Relaxed structures: LaAg2Al2

In LaAg2Al2, one Ag atom in 12 (4-fold site) was replaced by Li, Pt or Au. All runs used one cell of 30 atoms, in which the atoms and the lattice relaxed.

LaAg2Al2 (Cmme), relaxed in r2SCAN:
{"group": "Cmme", "cell": {"a": 6.292, "b": 6.329, "c": 10.724}, "sites": [["Ag", "4a", 0.25, 0, 0], ["Ag", "4g", 0, 0.25, 0.6299], ["Al", "4b", 0.25, 0, 0.5], ["Al", "4g", 0, 0.25, 0.87], ["La", "4g", 0, 0.25, 0.2498]]}

LaAg2Al2 (Cmme), relaxed in PBEsol:
{"group": "Cmme", "cell": {"a": 6.243, "b": 6.281, "c": 10.586}, "sites": [["Ag", "4a", 0.25, 0, 0], ["Ag", "4g", 0, 0.25, 0.6297], ["Al", "4b", 0.25, 0, 0.5], ["Al", "4g", 0, 0.25, 0.8693], ["La", "4g", 0, 0.25, 0.2496]]}

LaAg2Al2 (Cmme), relaxed in HSE06:
{"group": "Cmme", "cell": {"a": 6.306, "b": 6.348, "c": 10.74}, "sites": [["Ag", "4a", 0.25, 0, 0], ["Ag", "4g", 0, 0.25, 0.6296], ["Al", "4b", 0.25, 0, 0.5], ["Al", "4g", 0, 0.25, 0.8694], ["La", "4g", 0, 0.25, 0.2502]]}

Li substituting for Ag (4-fold site) in LaAg2Al2 (Cmme), 1 in 12, relaxed in r2SCAN:
{"group": "C222", "cell": {"a": 6.33, "b": 18.871, "c": 10.738}, "sites": [["Ag", "2b", 0, 0.5, 0], ["Ag", "4g", 0, 0.1636, 0], ["Ag", "4g", 0, 0.3323, 0], ["Ag", "4k", 0.25, 0.25, 0.6314], ["Ag", "8l", 0.2497, 0.4164, 0.371], ["Al", "2c", 0, 0.5, 0.5], ["Al", "2d", 0, 0, 0.5], ["Al", "4h", 0, 0.1675, 0.5], ["Al", "4h", 0, 0.3327, 0.5], ["Al", "4k", 0.25, 0.25, 0.8719], ["Al", "8l", 0.2431, 0.4155, 0.1318], ["La", "4k", 0.25, 0.25, 0.2484], ["La", "8l", 0.2491, 0.0835, 0.7492], ["Li", "2a", 0, 0, 0]]}

Li substituting for Ag (4-fold site) in LaAg2Al2 (Cmme), 1 in 12, relaxed in PBEsol:
{"group": "C222", "cell": {"a": 6.282, "b": 18.726, "c": 10.594}, "sites": [["Ag", "2b", 0, 0.5, 0], ["Ag", "4g", 0, 0.164, 0], ["Ag", "4g", 0, 0.3323, 0], ["Ag", "4k", 0.25, 0.25, 0.6309], ["Ag", "8l", 0.25, 0.4165, 0.371], ["Al", "2c", 0, 0.5, 0.5], ["Al", "2d", 0, 0, 0.5], ["Al", "4h", 0, 0.1673, 0.5], ["Al", "4h", 0, 0.3329, 0.5], ["Al", "4k", 0.25, 0.25, 0.8709], ["Al", "8l", 0.244, 0.4157, 0.132], ["La", "4k", 0.25, 0.25, 0.2482], ["La", "8l", 0.2494, 0.0837, 0.7493], ["Li", "2a", 0, 0, 0]]}

Li substituting for Ag (4-fold site) in LaAg2Al2 (Cmme), 1 in 12, relaxed in HSE06:
{"group": "C222", "cell": {"a": 6.347, "b": 18.907, "c": 10.755}, "sites": [["Ag", "2b", 0, 0.5, 0], ["Ag", "4g", 0, 0.1636, 0], ["Ag", "4g", 0, 0.3328, 0], ["Ag", "4k", 0.25, 0.25, 0.6314], ["Ag", "8l", 0.2499, 0.4164, 0.3716], ["Al", "2c", 0, 0.5, 0.5], ["Al", "2d", 0, 0, 0.5], ["Al", "4h", 0, 0.1677, 0.5], ["Al", "4h", 0, 0.3326, 0.5], ["Al", "4k", 0.25, 0.25, 0.8718], ["Al", "8l", 0.2438, 0.4157, 0.1325], ["La", "4k", 0.25, 0.25, 0.2484], ["La", "8l", 0.2494, 0.0835, 0.7486], ["Li", "2a", 0, 0, 0]]}

Pt substituting for Ag (4-fold site) in LaAg2Al2 (Cmme), 1 in 12, relaxed in r2SCAN:
{"group": "C222", "cell": {"a": 6.322, "b": 18.804, "c": 10.705}, "sites": [["Ag", "2b", 0, 0.5, 0], ["Ag", "4g", 0, 0.1693, 0], ["Ag", "4g", 0, 0.3338, 0], ["Ag", "4k", 0.25, 0.25, 0.6276], ["Ag", "8l", 0.2496, 0.0828, 0.3667], ["Al", "2c", 0, 0.5, 0.5], ["Al", "2d", 0, 0, 0.5], ["Al", "4h", 0, 0.165, 0.5], ["Al", "4h", 0, 0.3348, 0.5], ["Al", "4k", 0.25, 0.25, 0.8673], ["Al", "8l", 0.2363, 0.0805, 0.124], ["La", "4k", 0.25, 0.25, 0.2519], ["La", "8l", 0.2484, 0.4171, 0.7525], ["Pt", "2a", 0, 0, 0]]}

Pt substituting for Ag (4-fold site) in LaAg2Al2 (Cmme), 1 in 12, relaxed in PBEsol:
{"group": "C222", "cell": {"a": 6.268, "b": 18.662, "c": 10.576}, "sites": [["Ag", "2b", 0, 0.5, 0], ["Ag", "4g", 0, 0.1688, 0], ["Ag", "4g", 0, 0.3335, 0], ["Ag", "4k", 0.25, 0.25, 0.6276], ["Ag", "8l", 0.2499, 0.0829, 0.3672], ["Al", "2c", 0, 0.5, 0.5], ["Al", "2d", 0, 0, 0.5], ["Al", "4h", 0, 0.1651, 0.5], ["Al", "4h", 0, 0.3347, 0.5], ["Al", "4k", 0.25, 0.25, 0.8668], ["Al", "8l", 0.2386, 0.0811, 0.1257], ["La", "4k", 0.25, 0.25, 0.2517], ["La", "8l", 0.2492, 0.4173, 0.753], ["Pt", "2a", 0, 0, 0]]}

Pt substituting for Ag (4-fold site) in LaAg2Al2 (Cmme), 1 in 12, relaxed in HSE06:
{"group": "C222", "cell": {"a": 6.343, "b": 18.842, "c": 10.717}, "sites": [["Ag", "2b", 0, 0.5, 0], ["Ag", "4g", 0, 0.1692, 0], ["Ag", "4g", 0, 0.3338, 0], ["Ag", "4k", 0.25, 0.25, 0.6271], ["Ag", "8l", 0.2498, 0.0828, 0.3667], ["Al", "2c", 0, 0.5, 0.5], ["Al", "2d", 0, 0, 0.5], ["Al", "4h", 0, 0.1648, 0.5], ["Al", "4h", 0, 0.3348, 0.5], ["Al", "4k", 0.25, 0.25, 0.8666], ["Al", "8l", 0.2343, 0.0799, 0.1239], ["La", "4k", 0.25, 0.25, 0.2527], ["La", "8l", 0.2487, 0.4171, 0.7521], ["Pt", "2a", 0, 0, 0]]}

Au substituting for Ag (4-fold site) in LaAg2Al2 (Cmme), 1 in 12, relaxed in r2SCAN:
{"group": "C222", "cell": {"a": 6.333, "b": 18.88, "c": 10.697}, "sites": [["Ag", "2b", 0, 0.5, 0], ["Ag", "4g", 0, 0.1692, 0], ["Ag", "4g", 0, 0.3335, 0], ["Ag", "4k", 0.25, 0.25, 0.6277], ["Ag", "8l", 0.2498, 0.0829, 0.3685], ["Al", "2c", 0, 0.5, 0.5], ["Al", "2d", 0, 0, 0.5], ["Al", "4h", 0, 0.1655, 0.5], ["Al", "4h", 0, 0.3344, 0.5], ["Al", "4k", 0.25, 0.25, 0.8676], ["Al", "8l", 0.2442, 0.0825, 0.1273], ["Au", "2a", 0, 0, 0], ["La", "4k", 0.25, 0.25, 0.2514], ["La", "8l", 0.2494, 0.4169, 0.7519]]}

Au substituting for Ag (4-fold site) in LaAg2Al2 (Cmme), 1 in 12, relaxed in PBEsol:
{"group": "C222", "cell": {"a": 6.284, "b": 18.73, "c": 10.563}, "sites": [["Ag", "2b", 0, 0.5, 0], ["Ag", "4g", 0, 0.1688, 0], ["Ag", "4g", 0, 0.3335, 0], ["Ag", "4k", 0.25, 0.25, 0.6278], ["Ag", "8l", 0.25, 0.083, 0.369], ["Al", "2c", 0, 0.5, 0.5], ["Al", "2d", 0, 0, 0.5], ["Al", "4h", 0, 0.1657, 0.5], ["Al", "4h", 0, 0.3342, 0.5], ["Al", "4k", 0.25, 0.25, 0.8673], ["Al", "8l", 0.2455, 0.0828, 0.1286], ["Au", "2a", 0, 0, 0], ["La", "4k", 0.25, 0.25, 0.2509], ["La", "8l", 0.2498, 0.417, 0.7522]]}

Au substituting for Ag (4-fold site) in LaAg2Al2 (Cmme), 1 in 12, relaxed in HSE06:
{"group": "C222", "cell": {"a": 6.35, "b": 18.925, "c": 10.709}, "sites": [["Ag", "2b", 0, 0.5, 0], ["Ag", "4g", 0, 0.1692, 0], ["Ag", "4g", 0, 0.3334, 0], ["Ag", "4k", 0.25, 0.25, 0.6269], ["Ag", "8l", 0.2499, 0.0829, 0.3686], ["Al", "2c", 0, 0.5, 0.5], ["Al", "2d", 0, 0, 0.5], ["Al", "4h", 0, 0.1652, 0.5], ["Al", "4h", 0, 0.3346, 0.5], ["Al", "4k", 0.25, 0.25, 0.8668], ["Al", "8l", 0.2435, 0.0823, 0.1274], ["Au", "2a", 0, 0, 0], ["La", "4k", 0.25, 0.25, 0.2522], ["La", "8l", 0.2498, 0.417, 0.7519]]}
